Ge2OF2 (P42/nmc)

This crystal was derived from Sn2OF2 (P42/nmc) by replacing Sn by Ge.

We optimised the atoms and lattice with plane-wave PBEsol in VASP, keeping the symmetry. We then ran the hybrid PBE0@PBE (GPAW) on the result. For comparison we relaxed it with the machine-learned potential SevenNet-l3i5.

Computing times, on virtual CPUs of a shared Intel Xeon server
Method | k-points | One run
PBEsol (VASP) | 3×3×4 | not given
r2SCAN (VASP) | 3×3×4 | not given
PBE0@PBE (GPAW) | 2×2×2 | 2.4 min on 4 CPUs
SevenNet-l3i5 | n/a | 1 s on 1 CPU
One run is the wall time to compute the 20-atom cell from scratch, at fixed geometry with those k-points, plus any analysis of its bands, orbitals and charges, which differs between methods.

A machine-learned potential finds that this structure, once disturbed, distorts and gains at least 10 meV per atom.

The crystal is tetragonal (P42/nmc). Its primitive cell in extended XYZ format, in Å:
20
Lattice="7.3396 0 0 0 0 -7.3396 0 5.6195 0" pbc="T T T"
O 0 0.719 -3.67
O 0 3.529 -3.67
O 3.67 4.9 0
O 3.67 2.09 0
F 2.263 2.81 -2.263
F 5.077 2.81 -2.263
F 2.263 2.81 -5.077
F 5.077 2.81 -5.077
F 5.933 0 -5.933
F 1.407 0 -5.933
F 5.933 0 -1.407
F 1.407 0 -1.407
Ge 0 1.491 -1.992
Ge 5.662 4.3 -3.67
Ge 1.678 4.3 -3.67
Ge 0 1.491 -5.348
Ge 3.67 1.319 -5.662
Ge 1.992 4.129 0
Ge 5.348 4.129 0
Ge 3.67 1.319 -1.678

Property | Method and value
Band gap (eV) | PBEsol gives 2.72, PBE0@PBE gives 4.62
Formation energy (eV/atom) | PBEsol gives −1.673, SevenNet-l3i5 gives −1.698
Volume per atom (Å³) | PBEsol gives 15.14, SevenNet-l3i5 gives 17.85
Bulk modulus (GPa) | SevenNet-l3i5 gives 18
Harmonic-mean electron mass (m_e) | PBEsol gives 1.156
Harmonic-mean hole mass (m_e) | PBEsol gives 0.86

In PBEsol the gap is direct; the valence edge is mainly Ge s and F p; the conduction edge is mainly Ge p. r2SCAN in the program VASP disagrees on the harmonic-mean electron mass, giving 0.833 m_e.

At 0 K, SevenNet-l3i5 finds no imaginary vibration in a supercell of 40 atoms.